Relaxed structures: ZrZnGa2

In ZrZnGa2 at 1.5 GPa, every Ga atom was replaced by Al, In, Sn or Pb. Each began in the structure of ZrZnGa2, and the atoms and the lattice relaxed at 1.5 GPa within its symmetry.

ZrZnGa2 (P4/mmm), at 1.5 GPa, relaxed in MS-PBEl (VASP):
{"group": "P4/mmm", "cell": {"a": 4.059, "c": 3.961}, "sites": [["Ga", "2e", 0, 0.5, 0.5], ["Zn", "1c", 0.5, 0.5, 0], ["Zr", "1a", 0, 0, 0]]}

ZrZnGa2 (P4/mmm), at 1.5 GPa, relaxed in HSE12s+SOC (our DFT code):
{"group": "P4/mmm", "cell": {"a": 4.066, "c": 3.996}, "sites": [["Ga", "2e", 0, 0.5, 0.5], ["Zn", "1c", 0.5, 0.5, 0], ["Zr", "1a", 0, 0, 0]]}

ZrZnAl2 (P4/mmm), at 1.5 GPa, relaxed in r2SCAN (our DFT code):
{"group": "P4/mmm", "cell": {"a": 4.06, "c": 4.002}, "sites": [["Al", "2e", 0, 0.5, 0.5], ["Zn", "1c", 0.5, 0.5, 0], ["Zr", "1a", 0, 0, 0]]}

ZrZnAl2 (P4/mmm), at 1.5 GPa, relaxed in PBEsol (our DFT code):
{"group": "P4/mmm", "cell": {"a": 4.04, "c": 3.98}, "sites": [["Al", "2e", 0, 0.5, 0.5], ["Zn", "1c", 0.5, 0.5, 0], ["Zr", "1a", 0, 0, 0]]}

ZrZnAl2 (P4/mmm), at 1.5 GPa, relaxed in MS-PBEl (VASP):
{"group": "P4/mmm", "cell": {"a": 4.071, "c": 4.014}, "sites": [["Al", "2e", 0, 0.5, 0.5], ["Zn", "1c", 0.5, 0.5, 0], ["Zr", "1a", 0, 0, 0]]}

ZrZnAl2 (P4/mmm), at 1.5 GPa, relaxed in HSE06 (our DFT code):
{"group": "P4/mmm", "cell": {"a": 4.069, "c": 4.013}, "sites": [["Al", "2e", 0, 0.5, 0.5], ["Zn", "1c", 0.5, 0.5, 0], ["Zr", "1a", 0, 0, 0]]}

ZrZnIn2 (P4/mmm), at 1.5 GPa, relaxed in r2SCAN (our DFT code):
{"group": "P4/mmm", "cell": {"a": 4.297, "c": 4.265}, "sites": [["In", "2e", 0, 0.5, 0.5], ["Zn", "1c", 0.5, 0.5, 0], ["Zr", "1a", 0, 0, 0]]}

ZrZnIn2 (P4/mmm), at 1.5 GPa, relaxed in PBEsol (our DFT code):
{"group": "P4/mmm", "cell": {"a": 4.262, "c": 4.228}, "sites": [["In", "2e", 0, 0.5, 0.5], ["Zn", "1c", 0.5, 0.5, 0], ["Zr", "1a", 0, 0, 0]]}

ZrZnIn2 (P4/mmm), at 1.5 GPa, relaxed in MS-PBEl (VASP):
{"group": "P4/mmm", "cell": {"a": 4.302, "c": 4.256}, "sites": [["In", "2e", 0, 0.5, 0.5], ["Zn", "1c", 0.5, 0.5, 0], ["Zr", "1a", 0, 0, 0]]}

ZrZnIn2 (P4/mmm), at 1.5 GPa, relaxed in HSE06 (our DFT code):
{"group": "P4/mmm", "cell": {"a": 4.305, "c": 4.267}, "sites": [["In", "2e", 0, 0.5, 0.5], ["Zn", "1c", 0.5, 0.5, 0], ["Zr", "1a", 0, 0, 0]]}

ZrZnSn2 (P4/mmm), at 1.5 GPa, relaxed in r2SCAN (our DFT code):
{"group": "P4/mmm", "cell": {"a": 4.474, "c": 4.145}, "sites": [["Sn", "2e", 0, 0.5, 0.5], ["Zn", "1c", 0.5, 0.5, 0], ["Zr", "1a", 0, 0, 0]]}

ZrZnSn2 (P4/mmm), at 1.5 GPa, relaxed in PBEsol (our DFT code):
{"group": "P4/mmm", "cell": {"a": 4.443, "c": 4.098}, "sites": [["Sn", "2e", 0, 0.5, 0.5], ["Zn", "1c", 0.5, 0.5, 0], ["Zr", "1a", 0, 0, 0]]}

ZrZnSn2 (P4/mmm), at 1.5 GPa, relaxed in MS-PBEl (VASP):
{"group": "P4/mmm", "cell": {"a": 4.456, "c": 4.139}, "sites": [["Sn", "2e", 0, 0.5, 0.5], ["Zn", "1c", 0.5, 0.5, 0], ["Zr", "1a", 0, 0, 0]]}

ZrZnSn2 (P4/mmm), at 1.5 GPa, relaxed in HSE06 (our DFT code):
{"group": "P4/mmm", "cell": {"a": 4.499, "c": 4.102}, "sites": [["Sn", "2e", 0, 0.5, 0.5], ["Zn", "1c", 0.5, 0.5, 0], ["Zr", "1a", 0, 0, 0]]}

ZrZnPb2 (P4/mmm), at 1.5 GPa, relaxed in r2SCAN (our DFT code):
{"group": "P4/mmm", "cell": {"a": 4.666, "c": 4.147}, "sites": [["Pb", "2e", 0, 0.5, 0.5], ["Zn", "1c", 0.5, 0.5, 0], ["Zr", "1a", 0, 0, 0]]}

ZrZnPb2 (P4/mmm), at 1.5 GPa, relaxed in PBEsol (our DFT code):
{"group": "P4/mmm", "cell": {"a": 4.642, "c": 4.075}, "sites": [["Pb", "2e", 0, 0.5, 0.5], ["Zn", "1c", 0.5, 0.5, 0], ["Zr", "1a", 0, 0, 0]]}

ZrZnPb2 (P4/mmm), at 1.5 GPa, relaxed in MS-PBEl (VASP):
{"group": "P4/mmm", "cell": {"a": 4.664, "c": 4.127}, "sites": [["Pb", "2e", 0, 0.5, 0.5], ["Zn", "1c", 0.5, 0.5, 0], ["Zr", "1a", 0, 0, 0]]}

ZrZnPb2 (P4/mmm), at 1.5 GPa, relaxed in HSE06 (our DFT code):
{"group": "P4/mmm", "cell": {"a": 4.657, "c": 4.156}, "sites": [["Pb", "2e", 0, 0.5, 0.5], ["Zn", "1c", 0.5, 0.5, 0], ["Zr", "1a", 0, 0, 0]]}

ZrZnPb2 (P4/mmm), at 1.5 GPa, relaxed in HSE12s+SOC (our DFT code):
{"group": "P4/mmm", "cell": {"a": 4.684, "c": 4.097}, "sites": [["Pb", "2e", 0, 0.5, 0.5], ["Zn", "1c", 0.5, 0.5, 0], ["Zr", "1a", 0, 0, 0]]}
